Relaxed structures: LiUN2

The amount of Y in LiUN2 was varied, by putting it in place of one U atom in cells of 32 and 16 atoms. In each cell the atoms and the lattice relaxed.

Y substituting for U in LiUN2 (I41/amd), 12.5% Y, spin-polarized, relaxed in PBEsol:
{"group": "I-42m", "cell": {"a": 6.125, "c": 21.909}, "sites": [["Li", "4c", 0, 0.5, 0], ["Li", "4e", 0, 0, 0.2467], ["Li", "8i", 0.2494, 0.2494, 0.8712], ["N", "4e", 0, 0, 0.1118], ["N", "4e", 0, 0, 0.3939], ["N", "8h", 0, 0.5, 0.1461], ["N", "8i", 0.2399, 0.2399, 0.5247], ["N", "8i", 0.2487, 0.2487, 0.7297], ["U", "2b", 0, 0, 0.5], ["U", "4d", 0, 0.5, 0.25], ["U", "8i", 0.2488, 0.2488, 0.1249], ["Y", "2a", 0, 0, 0]]}

Y substituting for U in LiUN2 (I41/amd), 12.5% Y, spin-polarized, relaxed in r2SCAN:
{"group": "I-42m", "cell": {"a": 6.181, "c": 22.12}, "sites": [["Li", "4c", 0, 0.5, 0], ["Li", "4e", 0, 0, 0.2467], ["Li", "8i", 0.2489, 0.2489, 0.871], ["N", "4e", 0, 0, 0.1112], ["N", "4e", 0, 0, 0.3946], ["N", "8h", 0, 0.5, 0.1471], ["N", "8i", 0.238, 0.238, 0.523], ["N", "8i", 0.2493, 0.2493, 0.7299], ["U", "2b", 0, 0, 0.5], ["U", "4d", 0, 0.5, 0.25], ["U", "8i", 0.2485, 0.2485, 0.1242], ["Y", "2a", 0, 0, 0]]}

Y substituting for U in LiUN2 (I41/amd), 25% Y, spin-polarized, relaxed in PBEsol:
16
Lattice="4.3344 4.3344 0 4.3372 -4.3372 0 2.1672 2.1672 -5.4469" pbc="T T T"
N 8.671 2.165 -5.146
N 4.335 2.166 -5.027
N 4.327 0.087 -3.258
N 4.343 4.246 -3.258
Y 4.336 -2.169 -2.723
Li 2.168 -0.001 -2.723
Li 6.504 -0.002 -2.723
U 4.335 2.166 -2.723
N 2.256 2.158 -2.189
N 6.415 2.175 -2.189
N 4.335 2.166 -0.42
N 4.336 -2.169 -0.301
Li 4.331 -4.331 0
U 2.183 -2.183 0
U 6.49 -2.155 0
Li 4.342 -0.007 0

Y substituting for U in LiUN2 (I41/amd), 25% Y, spin-polarized, relaxed in r2SCAN:
16
Lattice="4.3759 4.3759 0 4.3777 -4.3777 0 2.1879 2.1879 -5.4577" pbc="T T T"
N 8.753 2.187 -5.179
N 4.376 2.187 -5.071
N 4.367 0.063 -3.294
N 4.386 4.312 -3.294
Y 4.377 -2.189 -2.729
Li 2.188 0 -2.729
Li 6.565 -0.001 -2.729
U 4.376 2.187 -2.729
N 2.251 2.178 -2.164
N 6.501 2.197 -2.164
N 4.376 2.187 -0.387
N 4.377 -2.189 -0.279
Li 4.374 -4.374 0
U 2.205 -2.205 0
U 6.549 -2.173 0
Li 4.38 -0.005 0
